Relaxed structures: VSn3S7Se

In VSn3S7Se, every Sn atom was replaced by Zr, Mo or Hf. Each began in the structure of VSn3S7Se, and the atoms and the lattice relaxed within its symmetry.

VMo3S7Se (P3m1), held on the lattice of VSn3S7Se, spin-polarized, relaxed in rVV10:
{"group": "P3m1", "cell": {"a": 3.687, "c": 23.107}, "sites": [["Mo", "1a", 0, 0, 0.0066], ["Mo", "1a", 0, 0, 0.2539], ["Mo", "1a", 0, 0, 0.7444], ["S", "1b", "1/3", "2/3", 0.0638], ["S", "1b", "1/3", "2/3", 0.3131], ["S", "1b", "1/3", "2/3", 0.5545], ["S", "1b", "1/3", "2/3", 0.8041], ["S", "1c", "2/3", "1/3", 0.1942], ["S", "1c", "2/3", "1/3", 0.4438], ["S", "1c", "2/3", "1/3", 0.6853], ["Se", "1c", "2/3", "1/3", 0.9372], ["V", "1a", 0, 0, 0.4992]]}
